Orthorhombic Ba2CaSn3O9 from first principles

This crystal was derived from Ba2CaTi3O9 (Cmmm; itself made from BaTiO3 by substitution) by replacing Ti by Sn.

The DFT code relaxed the cell in PBEsol, with the DFT code's soft PAW datasets, plane waves to 420 eV, Gaussian smearing of 0.1 eV. That geometry also served for the hybrid HSE06 and r2SCAN. A copy was also relaxed with the machine-learned potential MACE-MPA-0.

Computing times, on virtual CPUs of a shared Intel Xeon (Granite Rapids) server
Method | k-points | One run
PBEsol | 6×6×8 | 74 s on 1 CPU
r2SCAN | 6×6×8 | 2 min on 1 CPU
HSE06 | 3×3×4 | 3.1 min on 2 CPUs
MACE-MPA-0 | n/a | 1.2 s on 1 CPU
One run is the wall time to compute the 15-atom cell from scratch, at fixed geometry with those k-points, plus any analysis of its bands, orbitals and charges, which differs between methods.

A machine-learned potential finds that this structure, once disturbed, distorts and gains at least 18 meV per atom.

Property | Method and value
Band gap (eV) | PBEsol gives 1.12, HSE06 gives 2.88, r2SCAN gives 1.93
Formation energy (eV/atom) | PBEsol gives −2.254, MACE-MPA-0 gives −2.294
Volume per atom (Å³) | PBEsol gives 13.65, MACE-MPA-0 gives 14.24
Harmonic-mean electron mass (m_e) | PBEsol gives 0.184, r2SCAN gives 0.216

In PBEsol the gap is indirect.

At 0 K, MACE-MPA-0 finds it unstable, with imaginary vibration at the zone centre (down to 126i cm⁻¹).

The crystal is orthorhombic (Cmmm). Its primitive cell in extended XYZ format, in Å:
15
Lattice="0 2.8947 -8.6559 0 2.8947 8.6559 4.0864 0 0" pbc="T T T"
O 0 1.447 -4.328
O 0 1.447 4.328
O 2.043 2.895 2.774
O 0 4.308 -1.396
O 0 1.481 -1.396
O 2.043 2.895 -2.774
O 0 1.481 1.396
O 0 4.308 1.396
O 2.043 0 0
Ca 2.043 2.895 0
Sn 0 2.895 2.859
Sn 0 2.895 -2.859
Sn 0 0 0
Ba 2.043 2.895 5.802
Ba 2.043 2.895 -5.802

Sn has 6 O at 2.03 to 2.06 Å.